Relaxed structures: Nb2O5

The amount of V in Nb2O5 was varied, by putting it in place of one Nb atom in cells of 70, 42 and 28 atoms. In each cell the atoms and the lattice relaxed.

Nb2O5 (C2/c), relaxed in r2SCAN+D3(BJ)-ATM+SOC:
{"group": "C2/c", "cell": {"a": 12.775, "b": 4.88, "c": 5.561, "beta": 104.85}, "sites": [["Nb", "8f", 0.1399, 0.2419, 0.2497], ["O", "4e", 0, 0.1027, 0.25], ["O", "8f", 0.1091, 0.4443, 0.9701], ["O", "8f", 0.2056, 0.071, 0.628]]}

V substituting for Nb in Nb2O5 (C2/c), 5% V, relaxed in HSE06:
70
Lattice="-6.3368 7.3101 -0.0601 -7.7469 -2.4572 5.3488 4.9583 7.3171 5.4341" pbc="T T T"
Nb -2.147 3.669 1.313
Nb -4.918 6.137 1.336
O -6.698 6.768 1.275
O -3.121 0.331 1.997
O -3.102 5.207 1.998
O -5.598 4.625 2.548
O -5.596 9.524 2.53
O -8.48 5.125 2.743
O -2.126 2.696 2.805
O -2.123 7.57 2.784
O -4.596 6.987 3.342
O -4.609 2.099 3.358
O 1.664 4.649 3.448
Nb -5.625 -1.269 4.027
Nb -2.833 1.173 4.015
O -7.385 2.968 3.982
Nb -9.173 3.608 3.962
Nb -5.593 3.616 4.018
Nb -2.748 6.043 4
V 0.771 6.075 4.016
O -7.381 7.844 3.977
Nb -5.592 8.504 3.994
O -1.05 10.298 4.04
Nb -2.818 10.944 3.998
O -0.925 5.484 4.059
O -10.168 2.078 4.625
O -10.161 6.967 4.636
O -3.787 4.539 4.676
O 2.494 6.956 4.7
O -3.815 9.424 4.672
O -6.321 0.258 5.237
O -6.298 9.998 5.224
O -6.3 5.109 5.266
O 0.103 7.524 5.265
O 0.064 12.448 5.29
O -9.193 -0.302 5.446
O -9.181 4.601 5.443
O -2.832 2.161 5.506
O -2.822 7.053 5.469
O -2.81 11.924 5.486
O -5.32 2.764 6.047
O -11.666 5.201 6
O -5.323 7.639 6.019
O 1.041 5.194 6.12
O 1.042 10.073 6.083
Nb -6.33 1.252 6.708
O -8.112 1.886 6.666
Nb -3.519 3.669 6.701
O -1.751 4.334 6.738
Nb -9.878 6.114 6.657
Nb -6.262 6.154 6.71
O -8.08 6.728 6.714
Nb 0.074 8.511 6.724
Nb -3.492 8.557 6.705
O -1.723 9.191 6.73
Nb -6.28 11.008 6.69
Nb -3.541 13.41 6.68
O -10.876 7.647 7.337
O -4.555 5.186 7.377
O -4.511 10.071 7.37
O -6.999 9.475 7.929
O -7.019 4.522 8.04
O -0.646 7.036 7.978
O -3.555 2.688 8.193
O -3.544 7.539 8.164
O -6.027 6.944 8.732
O -6.006 11.84 8.741
O -2.448 5.393 9.424
Nb -4.252 6.011 9.407
Nb -6.997 8.501 9.41

V substituting for Nb in Nb2O5 (C2/c), 5% V, relaxed in PBEsol:
70
Lattice="-6.3596 7.3043 -0.05 -7.7803 -2.4526 5.32 4.972 7.315 5.3995" pbc="T T T"
Nb -2.149 3.678 1.298
Nb -4.944 6.142 1.343
O -6.726 6.798 1.276
O -3.139 0.344 1.982
O -3.124 5.217 1.986
O -5.629 4.627 2.524
O -5.623 9.518 2.512
O -8.514 5.117 2.748
O -2.133 2.694 2.811
O -2.13 7.562 2.792
O -4.627 2.085 3.339
O -4.606 6.967 3.338
O 1.683 4.628 3.427
Nb -9.205 3.598 3.938
Nb -5.653 -1.273 4.015
Nb -2.839 1.165 3.981
O -7.417 2.933 3.964
Nb -5.626 3.601 4.008
O -0.926 5.463 4.032
Nb -2.759 6.029 3.973
V 0.769 6.069 4.008
O -7.411 7.802 3.965
Nb -5.624 8.483 3.993
O -1.058 10.262 4.018
Nb -2.833 10.926 3.973
O -10.216 2.069 4.602
O -3.813 4.524 4.646
O -10.21 6.953 4.615
O 2.498 6.943 4.669
O -3.84 9.402 4.652
O -6.354 0.258 5.196
O -6.335 5.099 5.227
O 0.102 7.516 5.215
O -6.331 9.988 5.185
O 0.053 12.44 5.246
O -9.224 -0.294 5.442
O -9.216 4.605 5.436
O -2.843 2.164 5.491
O -2.832 7.049 5.461
O -2.819 11.919 5.477
O -5.338 2.775 6.02
O -11.709 5.211 5.979
O -5.34 7.641 6.001
O 1.044 5.211 6.064
O 1.043 10.083 6.054
O -8.149 1.923 6.635
Nb -9.914 6.123 6.618
Nb -3.552 13.418 6.636
Nb -6.366 1.266 6.686
Nb -3.53 3.68 6.655
O -1.76 4.371 6.69
Nb -6.306 6.148 6.694
O -8.116 6.76 6.682
Nb 0.058 8.521 6.692
Nb -3.511 8.562 6.663
O -1.738 9.217 6.69
Nb -6.316 11.017 6.663
O -4.574 5.195 7.335
O -10.928 7.654 7.299
O -4.54 10.078 7.326
O -0.661 7.041 7.913
O -7.036 9.483 7.87
O -7.042 4.542 7.974
O -3.559 7.534 8.144
O -3.567 2.687 8.164
O -6.05 6.936 8.697
O -6.031 11.827 8.697
Nb -4.262 6.007 9.349
O -2.462 5.362 9.372
Nb -7.042 8.49 9.366

V substituting for Nb in Nb2O5 (C2/c), 5% V, relaxed in r2SCAN:
70
Lattice="-6.3644 7.3145 -0.037 -7.7972 -2.4559 5.3595 4.9629 7.3236 5.4098" pbc="T T T"
Nb -2.155 3.678 1.327
Nb -4.949 6.146 1.34
O -6.732 6.806 1.295
O -3.144 0.342 1.997
O -3.126 5.221 2.001
O -5.642 4.62 2.528
O -5.639 9.518 2.515
O -2.134 2.709 2.843
O -8.519 5.138 2.797
O -2.132 7.585 2.824
O -4.639 2.091 3.367
O 1.67 4.637 3.438
O -4.622 6.979 3.358
Nb -5.667 -1.272 4.025
Nb -2.851 1.171 4.024
O -7.43 2.938 3.996
Nb -9.221 3.608 3.993
Nb -5.638 3.612 4.018
Nb -2.767 6.041 4.013
V 0.762 6.075 4.006
O -7.426 7.814 3.997
Nb -5.636 8.499 4.001
O -1.067 10.274 4.038
Nb -2.84 10.945 4.013
O -0.936 5.462 4.052
O -10.231 2.074 4.643
O -3.823 4.533 4.674
O -10.225 6.964 4.656
O 2.488 6.952 4.682
O -3.852 9.419 4.676
O -6.375 0.27 5.213
O -6.356 5.119 5.245
O 0.079 7.54 5.22
O -6.353 10.014 5.201
O 0.036 12.468 5.248
O -9.239 -0.308 5.499
O -2.852 2.154 5.537
O -9.229 4.598 5.496
O -2.841 7.048 5.504
O -2.829 11.923 5.522
O -11.732 5.216 6.029
O -5.361 7.651 6.035
O -5.357 2.777 6.056
O 1.029 5.215 6.093
O 1.029 10.093 6.075
Nb -6.386 1.262 6.707
O -8.17 1.923 6.677
Nb -3.549 3.68 6.709
O -1.778 4.374 6.724
Nb -9.938 6.127 6.686
Nb -6.323 6.156 6.714
O -8.137 6.768 6.726
Nb 0.043 8.527 6.7
Nb -3.527 8.57 6.715
O -1.754 9.231 6.722
Nb -6.335 11.026 6.685
Nb -3.57 13.43 6.69
O -4.593 5.201 7.374
O -10.95 7.664 7.355
O -4.558 10.09 7.365
O -0.685 7.037 7.93
O -7.066 9.48 7.9
O -7.076 4.529 8.011
O -3.583 2.703 8.222
O -3.573 7.557 8.199
O -6.075 6.947 8.741
O -6.057 11.844 8.746
O -2.487 5.369 9.414
Nb -4.29 6.017 9.412
Nb -7.065 8.505 9.401

V substituting for Nb in Nb2O5 (C2/c), 5% V, relaxed in r2SCAN+D3(BJ)-ATM+SOC:
70
Lattice="-6.3539 7.2941 -0.0217 -7.7975 -2.4493 5.3521 4.943 7.3042 5.3733" pbc="T T T"
Nb -2.151 3.669 1.332
Nb -4.946 6.13 1.339
O -6.725 6.803 1.305
O -3.146 0.346 1.995
O -3.128 5.212 1.999
O -5.645 4.602 2.512
O -5.641 9.485 2.498
O -8.508 5.129 2.821
O -2.131 7.57 2.834
O -2.132 2.709 2.853
O -4.637 2.08 3.36
O 1.663 4.618 3.417
O -4.619 6.954 3.354
Nb -5.67 -1.269 4.013
Nb -2.852 1.165 4.017
O -7.428 2.915 3.994
Nb -9.213 3.596 4.003
Nb -5.641 3.599 4.006
O -0.941 5.435 4.034
Nb -2.769 6.021 4.008
V 0.751 6.057 3.981
O -7.423 7.776 3.996
Nb -5.639 8.473 3.989
O -1.074 10.231 4.022
Nb -2.844 10.913 4.008
O -10.228 2.063 4.645
O -3.831 4.516 4.661
O -10.221 6.94 4.658
O 2.472 6.929 4.655
O -3.859 9.388 4.664
O -6.382 0.275 5.186
O -6.364 5.109 5.219
O 0.063 7.525 5.179
O -6.36 9.992 5.174
O 0.019 12.441 5.206
O -9.231 -0.313 5.513
O -2.855 2.142 5.536
O -9.222 4.58 5.509
O -2.844 7.023 5.502
O -2.832 11.884 5.522
O -5.361 2.774 6.04
O -11.726 5.206 6.028
O -5.364 7.634 6.02
O 1.016 10.072 6.044
O 1.016 5.207 6.058
Nb -6.394 1.262 6.685
O -8.173 1.933 6.663
Nb -3.555 3.672 6.692
O -1.79 4.378 6.693
Nb -9.935 6.112 6.684
Nb -6.332 6.14 6.692
O -8.14 6.764 6.714
Nb -3.534 8.549 6.699
Nb 0.025 8.507 6.662
O -1.766 9.222 6.694
Nb -6.343 10.999 6.661
Nb -3.576 13.396 6.674
O -10.952 7.648 7.346
O -4.569 10.067 7.342
O -4.604 5.191 7.351
O -0.707 7.013 7.877
O -7.077 9.451 7.861
O -7.087 4.512 7.974
O -3.59 2.701 8.21
O -3.581 7.541 8.187
O -6.083 6.924 8.715
O -6.065 11.807 8.718
O -2.504 5.34 9.375
Nb -4.301 5.999 9.385
Nb -7.079 8.481 9.366

V substituting for Nb in Nb2O5 (C2/c), 8.33% V, relaxed in HSE06:
42
Lattice="1.3832 -4.8588 -5.3854 -4.931 2.4351 -5.4487 6.3455 7.321 0.0365" pbc="T T T"
Nb 0.665 3.684 -9.485
O 2.435 4.362 -9.451
O -0.348 0.373 -8.782
O -2.812 -0.225 -8.252
O 3.526 2.209 -8.188
O 0.64 2.712 -7.989
O -1.882 2.223 -7.375
O 4.531 4.571 -7.385
Nb 0.029 -3.687 -6.776
Nb -0.031 1.204 -6.768
O 1.748 5.412 -6.766
Nb -0.046 6.03 -6.785
O 1.737 0.561 -6.736
Nb 3.534 1.232 -6.709
Nb 3.533 6.088 -6.745
O -1.032 -0.316 -6.106
O 5.335 2.121 -6.068
O -1.055 4.526 -6.129
O 2.857 -2.188 -5.522
O 2.826 2.699 -5.471
O 2.842 7.578 -5.504
O -0.042 -2.691 -5.297
O -0.028 2.187 -5.282
O -0.033 7.034 -5.303
O 3.813 0.346 -4.698
O -2.511 2.775 -4.715
O 3.802 5.223 -4.711
Nb -0.717 -1.187 -4.074
Nb 2.833 -1.207 -4.072
O 1.038 -0.528 -4.066
Nb -0.763 3.678 -4.095
Nb 2.849 3.745 -4.019
O 1.046 4.317 -4.04
Nb 2.856 8.595 -4.039
O -1.709 0.338 -3.393
O 4.577 2.771 -3.358
O 2.118 2.109 -2.702
O -0.728 2.703 -2.6
O 5.59 5.131 -2.565
O 3.106 4.53 -2.01
V 2.163 1.197 -1.379
O 0.462 0.608 -1.337

V substituting for Nb in Nb2O5 (C2/c), 8.33% V, relaxed in PBEsol:
42
Lattice="1.3925 -4.8599 -5.3549 -4.9443 2.4271 -5.4052 6.37 7.3158 0.038" pbc="T T T"
Nb 0.685 3.685 -9.426
O 2.456 4.387 -9.392
O -0.347 0.375 -8.725
O -2.82 -0.233 -8.209
O 3.541 2.209 -8.152
O 0.659 2.7 -7.912
O -1.868 2.193 -7.327
O 4.565 4.546 -7.333
Nb 0.037 -3.703 -6.742
O 1.747 0.522 -6.693
Nb -0.028 1.187 -6.731
Nb 3.538 1.212 -6.658
O 1.764 5.363 -6.713
Nb -0.026 6.013 -6.738
Nb 3.546 6.06 -6.684
O -1.038 -0.339 -6.063
O -1.057 4.506 -6.087
O 5.354 2.101 -6.034
O 2.874 -2.196 -5.505
O 2.852 7.562 -5.481
O 2.832 2.686 -5.447
O -0.033 -2.695 -5.246
O -0.02 2.182 -5.227
O -0.019 7.025 -5.237
O 3.837 0.355 -4.661
O -2.513 2.784 -4.699
O 3.828 5.22 -4.667
Nb -0.716 -1.184 -4.056
Nb -0.758 3.685 -4.075
Nb 2.836 -1.196 -4.037
O 1.043 -0.502 -4.039
Nb 2.848 3.735 -3.972
O 1.048 4.347 -4.013
Nb 2.863 8.596 -4.002
O -1.719 0.344 -3.377
O 4.6 2.778 -3.339
O 2.134 2.127 -2.705
O -0.729 2.692 -2.566
O 5.619 5.12 -2.522
O 3.126 4.517 -1.983
V 2.17 1.19 -1.356
O 0.472 0.587 -1.331

V substituting for Nb in Nb2O5 (C2/c), 8.33% V, relaxed in r2SCAN:
42
Lattice="1.406 -4.8656 -5.3792 -4.9363 2.4324 -5.4174 6.3732 7.3248 0.0225" pbc="T T T"
Nb 0.703 3.686 -9.449
O 2.477 4.392 -9.436
O -0.326 0.376 -8.761
O -2.81 -0.244 -8.255
O 3.555 2.199 -8.212
O 0.68 2.717 -7.931
O -1.86 2.202 -7.35
O 4.578 4.556 -7.374
Nb 0.055 -3.701 -6.752
Nb -0.016 6.026 -6.751
O 1.765 0.524 -6.724
Nb -0.009 1.193 -6.74
Nb 3.56 1.22 -6.713
O 1.777 5.374 -6.747
Nb 3.563 6.075 -6.741
O -1.023 -0.333 -6.089
O 5.373 2.108 -6.072
O -1.044 4.515 -6.11
O 2.878 -2.184 -5.55
O 2.843 2.703 -5.495
O 2.859 7.586 -5.529
O -0.015 -2.708 -5.252
O -0.004 2.173 -5.232
O -0.005 7.024 -5.246
O 3.848 0.354 -4.691
O -2.506 2.788 -4.706
O 3.838 5.227 -4.698
Nb -0.706 -1.187 -4.052
Nb 2.847 -1.202 -4.079
O 1.053 -0.501 -4.06
Nb -0.749 3.687 -4.072
Nb 2.862 3.739 -4.017
O 1.059 4.352 -4.032
Nb 2.873 8.603 -4.045
O -1.71 0.345 -3.386
O 4.611 2.78 -3.364
O 2.132 2.111 -2.734
O -0.718 2.71 -2.558
O 5.635 5.141 -2.532
O 3.131 4.526 -2.003
V 2.175 1.191 -1.382
O 0.474 0.581 -1.337

V substituting for Nb in Nb2O5 (C2/c), 8.33% V, relaxed in r2SCAN+D3(BJ)-ATM+SOC:
42
Lattice="1.4156 -4.8528 -5.3574 -4.916 2.4247 -5.3801 6.3639 7.3054 0.0088" pbc="T T T"
Nb 0.727 3.677 -9.399
O 2.495 4.394 -9.398
O -0.308 0.379 -8.718
O -2.793 -0.25 -8.228
O 3.564 2.187 -8.199
O 0.703 2.715 -7.876
O -1.837 2.188 -7.313
O 4.591 4.537 -7.35
Nb 0.072 -3.695 -6.714
O 1.777 0.507 -6.696
Nb 0.007 1.188 -6.701
Nb 3.565 1.215 -6.695
O 1.791 5.343 -6.717
Nb 0.004 6.007 -6.711
Nb 3.57 6.055 -6.723
O -1.011 -0.338 -6.057
O 5.376 2.097 -6.055
O -1.031 4.497 -6.078
O 2.883 -2.174 -5.547
O 2.845 2.7 -5.491
O 2.862 7.57 -5.526
O 0.001 -2.707 -5.21
O 0.013 2.161 -5.189
O 0.013 6.998 -5.201
O 3.855 0.359 -4.677
O -2.49 2.785 -4.682
O 3.845 5.217 -4.683
Nb 2.848 -1.195 -4.072
Nb -0.693 -1.183 -4.026
O 1.06 -0.485 -4.044
Nb -0.736 3.679 -4.044
Nb 2.864 3.731 -4.008
O 1.066 4.354 -4.015
Nb 2.876 8.582 -4.039
O -1.701 0.348 -3.366
O 4.611 2.777 -3.358
O 2.131 2.101 -2.74
O -0.707 2.708 -2.527
O 5.637 5.133 -2.513
O 3.133 4.509 -1.999
V 2.174 1.186 -1.385
O 0.479 0.567 -1.333

V substituting for Nb in Nb2O5 (C2/c), 12.5% V, relaxed in HSE06:
28
Lattice="-6.3164 2.4206 -0.0605 1.3963 4.8793 -5.3942 1.3783 -4.8501 -5.3723" pbc="T T T"
O 2.407 -0.51 -9.454
Nb -2.11 1.232 -9.487
O -0.337 0.376 -8.755
O -2.811 -0.212 -8.214
O 0.632 2.702 -7.975
O -1.891 2.235 -7.373
Nb 0.079 1.168 -6.763
O -4.475 3.026 -6.757
V -2.728 3.635 -6.828
Nb -2.825 -1.209 -6.733
O -1 -0.324 -6.096
O -1.074 4.519 -6.133
O -3.465 5.108 -5.563
O -3.518 0.253 -5.516
O -0.057 -2.706 -5.271
O -0.035 2.18 -5.289
O -2.525 -2.09 -4.74
O -2.536 2.78 -4.732
Nb -0.751 -1.196 -4.078
Nb -3.47 1.319 -4.072
Nb -0.73 3.675 -4.098
O 1.026 -0.542 -4.016
O -1.761 0.328 -3.401
O -4.217 -0.336 -2.754
O -0.752 2.689 -2.608
O -3.231 2.086 -2.052
O 0.339 0.533 -1.369
Nb -1.453 1.16 -1.39

V substituting for Nb in Nb2O5 (C2/c), 12.5% V, relaxed in PBEsol:
28
Lattice="-6.3324 2.4123 -0.0515 1.4103 4.8703 -5.3576 1.3837 -4.8481 -5.3444" pbc="T T T"
O 2.421 -0.486 -9.401
Nb -2.117 1.232 -9.416
O -0.334 0.378 -8.704
O -2.819 -0.219 -8.178
O 0.657 2.695 -7.902
O -1.861 2.198 -7.324
V -2.744 3.614 -6.769
Nb -2.835 -1.23 -6.68
Nb 0.069 1.16 -6.728
O -4.471 3 -6.718
O -1.006 -0.34 -6.064
O -1.068 4.496 -6.089
O -3.536 0.241 -5.492
O -3.458 5.083 -5.537
O -0.044 -2.705 -5.22
O -0.022 2.171 -5.231
O -2.525 -2.083 -4.702
O -2.528 2.779 -4.706
Nb -0.74 -1.189 -4.062
Nb -0.728 3.678 -4.074
O 1.034 -0.501 -3.999
Nb -3.487 1.313 -4.03
O -1.762 0.333 -3.383
O -4.223 -0.322 -2.755
O -0.748 2.677 -2.568
O -3.23 2.068 -2.025
O 0.345 0.49 -1.36
Nb -1.446 1.141 -1.382

V substituting for Nb in Nb2O5 (C2/c), 12.5% V, relaxed in r2SCAN:
28
Lattice="-6.3399 2.4188 -0.0387 1.4207 4.8776 -5.3823 1.3986 -4.8551 -5.3676" pbc="T T T"
Nb -2.099 1.232 -9.467
O 2.444 -0.484 -9.444
O -0.314 0.379 -8.737
O -2.81 -0.23 -8.222
O 0.675 2.71 -7.919
O -1.859 2.208 -7.347
V -2.728 3.622 -6.804
Nb -2.823 -1.224 -6.72
Nb 0.093 1.164 -6.737
O -4.463 2.997 -6.731
O -0.991 -0.336 -6.085
O -1.059 4.506 -6.113
O -3.464 5.109 -5.569
O -3.529 0.255 -5.525
O -0.03 -2.72 -5.225
O -0.006 2.164 -5.237
O -2.518 -2.085 -4.717
O -2.524 2.785 -4.714
Nb -0.735 -1.194 -4.058
Nb -3.481 1.314 -4.058
Nb -0.718 3.681 -4.071
O 1.043 -0.507 -4.017
O -1.755 0.335 -3.392
O -4.23 -0.339 -2.768
O -0.737 2.697 -2.56
O -3.231 2.076 -2.03
O 0.346 0.495 -1.366
Nb -1.447 1.151 -1.368

V substituting for Nb in Nb2O5 (C2/c), 12.5% V, relaxed in r2SCAN+D3(BJ)-ATM+SOC:
28
Lattice="-6.329 2.4107 -0.0242 1.4315 4.8639 -5.3599 1.4071 -4.8419 -5.3461" pbc="T T T"
O 2.46 -0.469 -9.408
Nb -2.078 1.23 -9.425
O -0.296 0.382 -8.695
O -2.792 -0.237 -8.196
O 0.698 2.709 -7.866
O -1.835 2.193 -7.309
V -2.71 3.608 -6.771
Nb -2.806 -1.224 -6.688
Nb 0.108 1.158 -6.7
O -4.438 2.976 -6.692
O -0.979 -0.34 -6.055
O -1.044 4.488 -6.081
O -3.449 5.098 -5.552
O -3.518 0.258 -5.507
O -0.013 -2.718 -5.182
O 0.01 2.151 -5.195
O -2.503 -2.076 -4.689
O -2.507 2.782 -4.688
Nb -0.722 -1.189 -4.031
O 1.051 -0.49 -4.002
Nb -3.469 1.312 -4.037
Nb -0.705 3.671 -4.044
O -1.746 0.338 -3.372
O -4.221 -0.344 -2.761
O -0.725 2.694 -2.528
O -3.219 2.065 -2.012
O 0.349 0.478 -1.36
Nb -1.438 1.144 -1.351
